Relaxed structures: Y2V2O7

Films of Y2V2O7 with (110) faces were cut to different thicknesses. Each has the bulk's composition, and bare surfaces. Indices refer to the conventional cell of the ordered crystal (C2/m). The in-plane lattice was held at the bulk's, and all atoms relaxed.

The (110) surface of Y2V2O7 (C2/m), 5.3 Å film, spin-polarized, relaxed in r2SCAN:
11
Lattice="5.1295 -0.0112 0 -0.6196 5.7327 0 0 0 17.4691" pbc="T T F"
O 1.489 1.493 6.588
O 3.445 3.927 6.563
Y -0.205 5.419 7.198
V 2.339 2.824 7.385
O 1.143 4.007 8.17
O 3.167 2.028 8.735
O 0.062 0.06 9.299
V 3.996 1.232 10.084
Y 0.791 4.381 10.271
O 2.89 0.129 10.906
O 4.846 2.562 10.882

The (110) surface of Y2V2O7 (C2/m), 5.3 Å film, spin-polarized, relaxed in PBEsol:
11
Lattice="5.1227 0 0 -0.6063 5.7061 0 0 0 17.4691" pbc="T T F"
O 1.493 1.487 6.604
O 3.45 3.923 6.579
Y -0.204 5.403 7.215
V 2.342 2.82 7.389
O 1.145 3.998 8.162
O 3.168 2.026 8.735
O 0.068 0.053 9.307
V 3.993 1.232 10.08
Y 0.81 4.355 10.254
O 2.886 0.128 10.89
O 4.842 2.565 10.865

The (110) surface of Y2V2O7 (C2/m), 10.7 Å film, spin-polarized, relaxed in r2SCAN:
22
Lattice="5.1295 -0.0112 0 -0.6196 5.7327 0 0 0 22.8033" pbc="T T F"
O 3.412 3.751 6.54
O 1.544 1.445 6.661
Y -0.203 5.29 7.107
V 2.332 2.764 7.477
O 1.127 3.94 8.141
O 3.143 2.113 8.815
O 4.317 5.691 9.025
V 4.024 1.107 10.172
Y 0.589 4.43 10.355
O -0.222 2.509 10.941
O 2.537 0.429 11.072
O 4.401 5.66 11.732
O 2.03 3.591 11.863
Y 1.22 1.67 12.448
V 2.914 4.983 12.631
O 2.62 0.399 13.778
O 3.795 3.976 13.988
O 0.681 2.16 14.662
V 4.606 3.325 15.326
Y 2.011 0.811 15.696
O 0.264 4.655 16.142
O 3.526 2.338 16.264

The (110) surface of Y2V2O7 (C2/m), 10.7 Å film, spin-polarized, relaxed in PBEsol:
22
Lattice="5.1227 0 0 -0.6063 5.7061 0 0 0 22.8033" pbc="T T F"
O 3.436 3.766 6.595
O 1.549 1.438 6.7
Y -0.178 5.276 7.137
V 2.342 2.763 7.513
O 1.131 3.948 8.189
O 3.146 2.092 8.873
O 4.33 5.705 9.062
V 4.014 1.124 10.183
Y 0.602 4.416 10.353
O -0.22 2.5 10.945
O 2.543 0.427 11.068
O 4.399 5.65 11.735
O 2.039 3.578 11.858
Y 1.217 1.661 12.45
V 2.928 4.954 12.62
O 2.611 0.373 13.742
O 3.796 3.986 13.93
O 0.688 2.129 14.614
V 4.6 3.314 15.291
Y 1.997 0.802 15.666
O 0.27 4.64 16.104
O 3.506 2.311 16.209

The (110) surface of Y2V2O7 (C2/m), 16.0 Å film, spin-polarized, relaxed in r2SCAN:
33
Lattice="5.1295 -0.0112 0 -0.6196 5.7327 0 0 0 28.1376" pbc="T T F"
O 3.39 3.786 6.501
O 1.527 1.461 6.65
Y -0.21 5.297 7.095
V 2.327 2.785 7.447
O 1.124 3.951 8.133
O 3.174 2.135 8.762
O 4.292 5.661 9.02
V 3.986 1.097 10.132
Y 0.566 4.434 10.344
O 2.459 0.461 10.944
O -0.232 2.495 10.896
O 4.324 5.62 11.749
O 1.991 3.66 11.964
Y 1.193 1.647 12.397
V 2.946 4.941 12.763
O 2.61 0.406 13.696
O 3.77 4.061 14.069
O 0.421 1.996 14.442
V 4.594 3.182 15.374
Y 1.837 0.754 15.741
O 0.42 4.474 16.174
O 3.216 2.503 16.389
O 0.571 1.94 17.194
O 2.643 5.639 17.242
Y 1.845 3.699 17.794
V 4.174 1.293 18.006
O 3.249 2.462 19.118
O 4.987 0.255 19.376
O 1.287 4.183 20.005
V 0.084 5.349 20.69
Y 2.621 2.836 21.043
O 1.503 0.94 21.488
O 4.15 4.337 21.637

The (110) surface of Y2V2O7 (C2/m), 16.0 Å film, spin-polarized, relaxed in PBEsol:
33
Lattice="5.1227 0 0 -0.6063 5.7061 0 0 0 28.1376" pbc="T T F"
O 3.437 3.766 6.583
O 1.545 1.431 6.707
Y -0.167 5.258 7.147
V 2.351 2.758 7.507
O 1.148 3.938 8.204
O 3.18 2.08 8.849
O 4.329 5.66 9.076
V 4.007 1.098 10.167
Y 0.607 4.41 10.371
O -0.208 2.475 10.912
O 2.513 0.437 10.999
O 4.365 5.604 11.77
O 2.016 3.63 11.975
Y 1.215 1.636 12.414
V 2.962 4.931 12.758
O 2.61 0.405 13.711
O 3.774 4.052 14.069
O 0.422 1.992 14.426
V 4.586 3.172 15.379
Y 1.817 0.761 15.724
O 0.409 4.474 16.163
O 3.183 2.5 16.367
O 0.519 1.961 17.139
O 2.634 5.629 17.226
Y 1.818 3.693 17.767
V 4.148 1.299 17.97
O 3.219 2.443 19.062
O 4.974 0.317 19.289
O 1.277 4.165 19.934
V 0.075 5.346 20.631
Y 2.592 2.845 20.991
O 1.487 0.966 21.43
O 4.111 4.337 21.554
